Crystal record: La2AgSn2 (P4/mbm)

The starting structure is a calculated one from the Alexandria database (agm002952787).

How was it computed?
r2SCAN: meta-GGA DFT (our DFT code), gave the structure
HSE06: hybrid DFT (our DFT code), at the r2SCAN geometry
PBEsol: plane-wave DFT (our DFT code), relaxed for itself
PET-OMat-S: machine-learned potential, relaxed for itself

Computing times, on virtual CPUs of a shared AMD EPYC server
Method | k-points | One run
r2SCAN (our DFT code) | 5×5×7 | 82 s on 1 CPU
r2SCAN (VASP) | 5×5×7 | not given
PBEsol (our DFT code) | 5×5×7 | 52 s on 1 CPU
rMS-RPBEl (VASP) | 5×5×7 | not given
r2SCAN+SOC (our DFT code) | 5×5×7 | 2.1 min on 2 CPUs
HSE06 (our DFT code) | 5×5×7 | 2.8 min on 8 CPUs
PET-OMat-S | n/a | under 1 s on 1 CPU
One run is the wall time to compute the 10-atom cell from scratch, at fixed geometry with those k-points, plus any analysis of its bands, orbitals and charges, which differs between methods.

HSE06 tends to make a metal's bands too wide and its moments too large, so a GGA is often nearer to measurement. The density of states is a broadened average over interpolated bands, and can be 20% or more from the value at the Fermi level itself.

Where are the atoms?
data_La2AgSn2
_symmetry_space_group_name_H-M 'P4/mbm'
_symmetry_Int_Tables_number 127
_cell_length_a 7.775
_cell_length_b 7.775
_cell_length_c 4.835
_cell_angle_alpha 90
_cell_angle_beta 90
_cell_angle_gamma 90
loop_
_atom_site_label
_atom_site_fract_x
_atom_site_fract_y
_atom_site_fract_z
Ag1 0 0 0.5
Sn1 0.1324 0.3676 0.5
La1 0.3272 0.1728 0

What does the calculation predict?
Property | r2SCAN | HSE06 | PBEsol | PET-OMat-S
Formation energy (eV/atom) | −0.683 | n/a | −0.641 | −0.631
Volume per atom (Å³) | 29.22 | n/a | 27.79 | 29.16
Bulk modulus (GPa) | n/a | n/a | 63 | 55
Density of states at E_F (states/eV per atom) | 0.58 | 0.50 | 0.65 | n/a
Shear modulus (GPa) | n/a | n/a | 28 | 29
Highest phonon at Γ (cm⁻¹) | n/a | n/a | 170 | 159

It has no band gap in r2SCAN. It has none in HSE06 either.

What is known of its stability?
At 0 K, PBEsol finds no imaginary vibration at the zone centre.